Computed properties of CuInBr4 (R-3m)

CuInBr4 was modelled from CuInI4 (R-3m; itself made from CdF2 by substitution) by replacing I by Br.

Method
The geometry is from PBEsol (Quantum ESPRESSO, 50 Ry cutoff) under symmetry constraints. Single-point runs followed with r2SCAN (GPAW). Values from the machine-learned potential MACE-MPA-0 follow a separate relaxation.

Computing times, on virtual CPUs of a shared server
Method | k-points | One run
PBEsol (Quantum ESPRESSO) | 8×8×8 | 4 min on 8 CPUs
r2SCAN (GPAW) | 8×8×8 | not given
MACE-MPA-0 | n/a | under 1 s on 1 CPU
One run is the wall time to compute the 6-atom cell from scratch, at fixed geometry with those k-points, plus any analysis of its bands, orbitals and charges, which differs between methods.

The cell's proportions changed by 36% as it relaxed. A machine-learned potential finds that this structure, once disturbed, distorts and gains at least 209 meV per atom. The formation energy's elemental references include the Br2 molecule.

Structure
The crystal is trigonal, R-3m (No. 166, hexagonal axes), with a = 5.687 Å, c = 17.054 Å. Its sites are Cu 3a (0, 0, 0); In 3b (0, 0, 1/2); Br 6c (0, 0, 0.3573), 6c (0, 0, 0.1341).

Stability
At 0 K, MACE-MPA-0 finds it unstable against strain.

Properties
Method | Band gap (eV) | Formation energy (eV/atom) | Volume per atom (Å³)
PBEsol | 0.53 | −0.528 | 26.54
MACE-MPA-0 | n/a | −0.562 | 29.99
r2SCAN | 0.75 | n/a | n/a

In PBEsol the gap is indirect; the valence edge is mainly Cu d and Br p; the conduction edge is mainly Br p and In s.